Relaxed structures: AgBiNCl

Hydrostatic pressure was applied to AgBiNCl. The atoms and the lattice relaxed at each pressure.

AgBiNCl (R3m), at 0.5 GPa, relaxed in rev-vdW-DF2 (VASP):
{"group": "R3m", "cell": {"a": 3.625, "c": 20.444}, "sites": [["Ag", "3a", 0, 0, 0.5094], ["Bi", "3a", 0, 0, 0.9747], ["Cl", "3a", 0, 0, 0.759], ["N", "3a", 0, 0, 0.257]]}

AgBiNCl (R3m), at 1 GPa, relaxed in rev-vdW-DF2 (VASP):
{"group": "R3m", "cell": {"a": 3.617, "c": 20.393}, "sites": [["Ag", "3a", 0, 0, 0.5094], ["Bi", "3a", 0, 0, 0.9748], ["Cl", "3a", 0, 0, 0.759], ["N", "3a", 0, 0, 0.2568]]}

AgBiNCl (R3m), at 1.5 GPa, relaxed in rev-vdW-DF2 (VASP):
{"group": "R3m", "cell": {"a": 3.61, "c": 20.338}, "sites": [["Ag", "3a", 0, 0, 0.5095], ["Bi", "3a", 0, 0, 0.9749], ["Cl", "3a", 0, 0, 0.7589], ["N", "3a", 0, 0, 0.2566]]}

AgBiNCl (R3m), at 2 GPa, relaxed in rev-vdW-DF2 (VASP):
{"group": "R3m", "cell": {"a": 3.602, "c": 20.286}, "sites": [["Ag", "3a", 0, 0, 0.4904], ["Bi", "3a", 0, 0, 0.0249], ["Cl", "3a", 0, 0, 0.2411], ["N", "3a", 0, 0, 0.7436]]}
